Relaxed structures: CrN

In CrN, every N atom was replaced by C or P. Each began in the structure of CrN, and the atoms and the lattice relaxed within its symmetry.

CrC (Fm-3m), relaxed in PBEsol (GPAW):
{"group": "Fm-3m", "cell": {"a": 4.031}, "sites": [["C", "4b", 0, 0, 0.5], ["Cr", "4a", 0, 0, 0]]}

CrP (I4/mmm), spin-polarized, unstable to distortion according to a learned potential, relaxed in PBEsol (GPAW):
{"group": "I4/mmm", "cell": {"a": 3.371, "c": 4.795}, "sites": [["Cr", "2a", 0, 0, 0], ["P", "2b", 0, 0, 0.5]]}

CrC (I4/mmm), held on the lattice of CrN, spin-polarized, relaxed in PBEsol (GPAW):
{"group": "I4/mmm", "cell": {"a": 2.887, "c": 4.064}, "sites": [["C", "2b", 0, 0, 0.5], ["Cr", "2a", 0, 0, 0]]}
